Relaxed structures: K4SeSO6

In K4SeSO6, a fraction x of the K atoms was replaced by Rb. Every composition used one cell of 12 atoms with 4 of these sites, and the atoms and the lattice relaxed.

RbK3SeSO6 (P3m1), unstable to distortion according to a learned potential, relaxed in PBEsol:
{"group": "P3m1", "cell": {"a": 6.15, "c": 7.038}, "sites": [["K", "1a", 0, 0, 0.5026], ["K", "1b", "1/3", "2/3", 0.146], ["K", "1c", "2/3", "1/3", 0.8224], ["O", "3d", 0.1897, 0.3793, 0.7641], ["O", "3d", 0.4017, 0.2009, 0.2451], ["Rb", "1a", 0, 0, 0.0103], ["S", "1c", "2/3", "1/3", 0.3324], ["Se", "1b", "1/3", "2/3", 0.6586]]}

RbK3SeSO6 (P3m1), unstable to distortion according to a learned potential, relaxed in r2SCAN+D3(BJ):
{"group": "P3m1", "cell": {"a": 6.126, "c": 6.961}, "sites": [["K", "1a", 0, 0, 0.5013], ["K", "1b", "1/3", "2/3", 0.1451], ["K", "1c", "2/3", "1/3", 0.8278], ["O", "3d", 0.1904, 0.3809, 0.7619], ["O", "3d", 0.4027, 0.2014, 0.2467], ["Rb", "1a", 0, 0, 0.0103], ["S", "1c", "2/3", "1/3", 0.335], ["Se", "1b", "1/3", "2/3", 0.6548]]}

K2Rb2SeSO6 (P3m1), relaxed in PBEsol:
{"group": "P3m1", "cell": {"a": 6.118, "c": 7.281}, "sites": [["K", "1a", 0, 0, 0.0063], ["K", "1c", "2/3", "1/3", 0.8418], ["O", "3d", 0.1883, 0.3766, 0.7813], ["O", "3d", 0.4003, 0.2001, 0.2223], ["Rb", "1a", 0, 0, 0.4999], ["Rb", "1b", "1/3", "2/3", 0.1533], ["S", "1c", "2/3", "1/3", 0.307], ["Se", "1b", "1/3", "2/3", 0.681]]}

K2Rb2SeSO6 (P3m1), relaxed in r2SCAN+D3(BJ):
{"group": "P3m1", "cell": {"a": 6.093, "c": 7.214}, "sites": [["K", "1a", 0, 0, 0.0069], ["K", "1c", "2/3", "1/3", 0.84], ["O", "3d", 0.1889, 0.3779, 0.7805], ["O", "3d", 0.4011, 0.2006, 0.2234], ["Rb", "1a", 0, 0, 0.4987], ["Rb", "1b", "1/3", "2/3", 0.155], ["S", "1c", "2/3", "1/3", 0.3086], ["Se", "1b", "1/3", "2/3", 0.679]]}

KRb3SeSO6 (P3m1), relaxed in PBEsol:
{"group": "P3m1", "cell": {"a": 6.151, "c": 7.307}, "sites": [["K", "1a", 0, 0, 0.0067], ["O", "3d", 0.1889, 0.3778, 0.7806], ["O", "3d", 0.4011, 0.2006, 0.225], ["Rb", "1a", 0, 0, 0.4999], ["Rb", "1b", "1/3", "2/3", 0.1538], ["Rb", "1c", "2/3", "1/3", 0.8333], ["S", "1c", "2/3", "1/3", 0.3088], ["Se", "1b", "1/3", "2/3", 0.6809]]}

KRb3SeSO6 (P3m1), relaxed in r2SCAN+D3(BJ):
{"group": "P3m1", "cell": {"a": 6.127, "c": 7.252}, "sites": [["K", "1a", 0, 0, 0.0072], ["O", "3d", 0.1896, 0.3791, 0.7796], ["O", "3d", 0.4019, 0.201, 0.226], ["Rb", "1a", 0, 0, 0.4988], ["Rb", "1b", "1/3", "2/3", 0.1553], ["Rb", "1c", "2/3", "1/3", 0.8328], ["S", "1c", "2/3", "1/3", 0.3102], ["Se", "1b", "1/3", "2/3", 0.679]]}

Rb4SeSO6 (P3m1), relaxed in PBEsol:
{"group": "P3m1", "cell": {"a": 6.253, "c": 7.347}, "sites": [["O", "3d", 0.1914, 0.3828, 0.773], ["O", "3d", 0.4057, 0.2028, 0.2333], ["Rb", "1a", 0, 0, 0.0082], ["Rb", "1a", 0, 0, 0.5006], ["Rb", "1b", "1/3", "2/3", 0.1526], ["Rb", "1c", "2/3", "1/3", 0.8294], ["S", "1c", "2/3", "1/3", 0.3169], ["Se", "1b", "1/3", "2/3", 0.6734]]}

Rb4SeSO6 (P3m1), relaxed in r2SCAN+D3(BJ):
{"group": "P3m1", "cell": {"a": 6.234, "c": 7.298}, "sites": [["O", "3d", 0.1922, 0.3844, 0.7713], ["O", "3d", 0.4067, 0.2034, 0.235], ["Rb", "1a", 0, 0, 0.0084], ["Rb", "1a", 0, 0, 0.4995], ["Rb", "1b", "1/3", "2/3", 0.1533], ["Rb", "1c", "2/3", "1/3", 0.8306], ["S", "1c", "2/3", "1/3", 0.3189], ["Se", "1b", "1/3", "2/3", 0.6707]]}
